Computed properties of HgSb2S4 (C2/m)

This crystal was built from HgBi2S4 (C2/m) by replacing Bi by Sb.

HSE06: hybrid DFT (our DFT code), gave the structure
r2SCAN: meta-GGA DFT (our DFT code), relaxed for itself
PET-OMat-S+D3(BJ): machine-learned potential, relaxed for itself

Computing times, on virtual CPUs of a shared AMD EPYC server
Method | k-points | One run
HSE06 (our DFT code) | 7×7×7 | 54 s on 16 CPUs
r2SCAN (our DFT code) | 7×7×7 | 2.6 min on 2 CPUs
TPSS (VASP) | 7×7×7 | not given
LMBJ (VASP) | 7×7×7 | not given
r2SCAN50 (our DFT code) | 4×4×4 | 2.1 min on 6 CPUs
PET-OMat-S+D3(BJ) | n/a | under 1 s on 1 CPU
One run is the wall time to compute the 14-atom cell from scratch, at fixed geometry with those k-points, plus any analysis of its bands, orbitals and charges, which differs between methods.

Spin-orbit coupling is left out of the properties listed below, though the crystal holds Hg and Sb. The formation energy's elemental references include the S8 molecule.

data_HgSb2S4
_symmetry_space_group_name_H-M 'C2/m'
_symmetry_Int_Tables_number 12
_cell_length_a 14.847
_cell_length_b 3.961
_cell_length_c 14.248
_cell_angle_alpha 90
_cell_angle_beta 117.28
_cell_angle_gamma 90
loop_
_atom_site_label
_atom_site_fract_x
_atom_site_fract_y
_atom_site_fract_z
S1 0.0164 0 0.8432
S2 0.1545 0 0.6562
S3 0.6969 0 0.0631
S4 0.359 0 0.5634
Hg1 0 0 0
Hg2 0 0 0.5
Sb1 0.2361 0 0.3769
Sb2 0.3463 0 0.1238

Sb has 5 S at 2.44 to 2.80 Å.

At 0 K, PBEsol in our DFT code finds no imaginary vibration at the zone centre.

Property | HSE06 | r2SCAN | PET-OMat-S+D3(BJ)
Band gap (eV) | 2.09 | 1.51 | n/a
Formation energy (eV/atom) | −0.259 | −0.308 | −0.339
Volume per atom (Å³) | 26.60 | 26.05 | 24.25
Bulk modulus (GPa) | n/a | n/a | 32
Harmonic-mean electron mass (m_e) | n/a | 0.398 | n/a
Shear modulus (GPa) | n/a | n/a | 12

r2SCAN50 typically makes a semiconductor's gap 2.2 eV too wide. The hybrid r2SCAN50 in our DFT code disagrees on the band gap, giving 4.18 eV. PBEsol in our DFT code disagrees on the band gap, giving 0.94 eV.